Crystal record: Pb4SnSe4Te (Cm)

The starting structure is that of Pb4SnS4Te (R3m), with S replaced by Se.

How was it computed?
The geometry is from HSE06 (420 eV cutoff) under symmetry constraints. Values from r2SCAN, the machine-learned potential PET-OMat-S and PBEsol follow a separate relaxation.

Computing times, on virtual CPUs of a shared Intel Xeon server
Method | k-points | One run
HSE06 | 4×4×4 | 6.7 min on 16 CPUs
PBEsol | 7×7×7 | 2.2 min on 12 CPUs
r2SCAN | 7×7×7 | 2.3 min on 16 CPUs
PET-OMat-S | n/a | under 1 s on 1 CPU
One run is the wall time to compute the 10-atom cell from scratch, at fixed geometry with those k-points, plus any analysis of its bands, orbitals and charges, which differs between methods. Semilocal runs correct the energies, forces and stresses of HSE06 for a coarse k-mesh, and a single run's time leaves them out.

To within 0.02 Å, the relaxed crystal has the higher symmetry R3m. In a test of crystals so near a higher symmetry, about one in twenty had stopped over 1 meV per atom short of its minimum. Spin-orbit coupling is left out of the properties listed below, though the crystal holds Pb and Te. The HSE06 k-mesh is coarse, which can put its gap about 0.05 eV off.

Where are the atoms?
Monoclinic, Cm (No. 8), with a = 7.602 Å, b = 4.389 Å, c = 18.105 Å, β = 98.0°
Se 2a (0.298, 0, 0.8950), 2a (0.899, 0, 0.6975), 2a (0.500, 0, 0.4999), 2a (0.100, 0, 0.3020)
Sn 2a (0.404, 0, 0.2103)
Te 2a (0.702, 0, 0.1049)
Pb 2a (0.998, 0, 0.9934), 2a (0.599, 0, 0.7964), 2a (0.200, 0, 0.5990), 2a (0.801, 0, 0.4017)

Sn has 3 Se at 3.02 and 3 Te at 3.16 Å.

What does the calculation predict?
Method | Band gap (eV) | Formation energy (eV/atom) | Volume per atom (Å³) | Bulk modulus (GPa)
HSE06 | 0.63 | −0.535 | 29.91 | n/a
r2SCAN | 0.53 | −0.591 | 30.02 | n/a
PET-OMat-S | n/a | −0.509 | 30.63 | 39
PBEsol | 0.10 | −0.486 | 28.91 | n/a

In HSE06 the gap is nearly direct.

What is known of its stability?
At 0 K, PET-OMat-S finds no imaginary vibration in a supercell of 40 atoms.